Relaxed structures: RuAgCu2

In RuAgCu2, every Ru atom was replaced by Rh or Ir. Each began in the structure of RuAgCu2, and the atoms and the lattice relaxed within its symmetry.

RuAgCu2 (P3m1), relaxed in PBEsol (our DFT code):
{"group": "P3m1", "cell": {"a": 2.652, "c": 8.761}, "sites": [["Ag", "1c", "2/3", "1/3", 0.3842], ["Cu", "1b", "1/3", "2/3", 0.6405], ["Cu", "1c", "2/3", "1/3", 0.8678], ["Ru", "1b", "1/3", "2/3", 0.1075]]}

RuAgCu2 (P3m1), relaxed in PBE (Quantum ESPRESSO):
{"group": "P3m1", "cell": {"a": 2.692, "c": 8.935}, "sites": [["Ag", "1c", "2/3", "1/3", 0.3833], ["Cu", "1b", "1/3", "2/3", 0.641], ["Cu", "1c", "2/3", "1/3", 0.8687], ["Ru", "1b", "1/3", "2/3", 0.107]]}

RhAgCu2 (P3m1), relaxed in PBE (Quantum ESPRESSO):
{"group": "P3m1", "cell": {"a": 2.713, "c": 8.838}, "sites": [["Ag", "1c", "2/3", "1/3", 0.3831], ["Cu", "1b", "1/3", "2/3", 0.6409], ["Cu", "1c", "2/3", "1/3", 0.868], ["Rh", "1b", "1/3", "2/3", 0.108]]}

RhAgCu2 (P3m1), relaxed in r2SCAN (our DFT code):
{"group": "P3m1", "cell": {"a": 2.685, "c": 8.731}, "sites": [["Ag", "1c", "2/3", "1/3", 0.3839], ["Cu", "1b", "1/3", "2/3", 0.6416], ["Cu", "1c", "2/3", "1/3", 0.8672], ["Rh", "1b", "1/3", "2/3", 0.1072]]}

IrAgCu2 (P3m1), relaxed in PBE (Quantum ESPRESSO):
{"group": "P3m1", "cell": {"a": 2.709, "c": 8.909}, "sites": [["Ag", "1c", "2/3", "1/3", 0.3856], ["Cu", "1b", "1/3", "2/3", 0.6409], ["Cu", "1c", "2/3", "1/3", 0.8666], ["Ir", "1b", "1/3", "2/3", 0.1069]]}

IrAgCu2 (P3m1), relaxed in r2SCAN (our DFT code):
{"group": "P3m1", "cell": {"a": 2.685, "c": 8.821}, "sites": [["Ag", "1c", "2/3", "1/3", 0.3868], ["Cu", "1b", "1/3", "2/3", 0.6416], ["Cu", "1c", "2/3", "1/3", 0.8656], ["Ir", "1b", "1/3", "2/3", 0.106]]}
